PbSnC2 (P3m1)

PbSnC2 was derived from PbSiC2 (P3m1; itself made from SiC by substitution) by replacing Si by Sn.

How was it computed?
PBEsol: plane-wave DFT (our DFT code), gave the structure
HSE06: hybrid DFT (VASP), at the PBEsol geometry
PET-MAD-S 1.6: machine-learned potential, relaxed for itself
PBE: plane-wave DFT (GPAW), relaxed for itself

Computing times, on virtual CPUs of a shared Intel Xeon (Granite Rapids) server
Method | k-points | One run
PBEsol (our DFT code) | 9×9×2 | 54 s on 1 CPU
PBE (GPAW) | 9×9×2 | not given
r2SCAN (our DFT code) | 9×9×2 | 33 s on 1 CPU
HSE06 (VASP) | 5×5×1 | not given
PET-MAD-S 1.6 | n/a | under 1 s on 1 CPU
One run is the wall time to compute the 8-atom cell from scratch, at fixed geometry with those k-points, plus any analysis of its bands, orbitals and charges, which differs between methods.

Spin-orbit coupling is left out of the properties listed below, though the crystal holds Pb. The formation energy's elemental references include diamond-cubic C.

Where are the atoms?
Trigonal, P3m1 (No. 156), with a = 3.636 Å, c = 11.917 Å
C 1a (0, 0, 0.7507), 1c (2/3, 1/3, 0.2496), 1b (1/3, 2/3, 0.4913), 1b (1/3, 2/3, 0.0096)
Sn 1c (2/3, 1/3, 0.4337), 1b (1/3, 2/3, 0.1914)
Pb 1a (0, 0, 0.9417), 1b (1/3, 2/3, 0.6839)

Sn has 4 C at 2.17 to 2.21 Å; Pb has 4 C at 2.25 to 2.30 Å.

What does the calculation predict?
Band gap (eV): PBEsol gives 0.00, HSE06 gives 0.46, PBE gives 0.00
Formation energy (eV/atom): PBEsol gives 1.113, PET-MAD-S 1.6 gives 1.093, PBE gives 1.076
Volume per atom (Å³): PBEsol gives 17.05, PET-MAD-S 1.6 gives 17.26, PBE gives 17.57
Bulk modulus (GPa): PBEsol gives 115, PET-MAD-S 1.6 gives 93
Highest TO phonon at Γ (cm⁻¹): PBEsol gives 625, PET-MAD-S 1.6 gives 621

It has no band gap in PBEsol.

What is known of its stability?
At 0 K, PBEsol finds no imaginary vibration at the zone centre. In PBEsol it is unstable against its elements.